Relaxed structures: Y3Pd2

One point defect at a time was put into Y3Pd2: Pd-on-Y antisite (4-fold site); Y interstitial. The perfect cell has 30 atoms. Its lattice was held, and the atoms relaxed.

Y3Pd2 (P4/mbm), relaxed in PBEsol:
{"group": "P4/mbm", "cell": {"a": 7.683, "c": 3.927}, "sites": [["Pd", "4g", 0.1315, 0.3685, 0], ["Y", "2a", 0, 0, 0], ["Y", "4h", 0.1647, 0.6647, 0.5]]}

A neutral Pd-on-Y antisite (4-fold site) in Y3Pd2 (P4/mbm), 30-atom cell, relaxed in r2SCAN:
{"group": "P4/m", "cell": {"a": 7.733, "c": 12.092}, "sites": [["Pd", "1a", 0, 0, 0], ["Pd", "4j", 0.1389, 0.3779, 0], ["Pd", "8l", 0.1316, 0.3671, 0.328], ["Y", "1c", 0.5, 0.5, 0], ["Y", "2g", 0, 0, 0.3449], ["Y", "2h", 0.5, 0.5, 0.3161], ["Y", "4k", 0.1701, 0.6598, 0.5], ["Y", "8l", 0.147, 0.6869, 0.1546]]}

A neutral Pd-on-Y antisite (4-fold site) in Y3Pd2 (P4/mbm), 30-atom cell, relaxed in PBEsol:
{"group": "P4/m", "cell": {"a": 7.683, "c": 11.78}, "sites": [["Pd", "1a", 0, 0, 0], ["Pd", "4j", 0.1384, 0.3777, 0], ["Pd", "8l", 0.1315, 0.3684, 0.3283], ["Y", "1c", 0.5, 0.5, 0], ["Y", "2g", 0, 0, 0.3458], ["Y", "2h", 0.5, 0.5, 0.3151], ["Y", "4k", 0.1713, 0.6591, 0.5], ["Y", "8l", 0.1467, 0.6874, 0.1559]]}
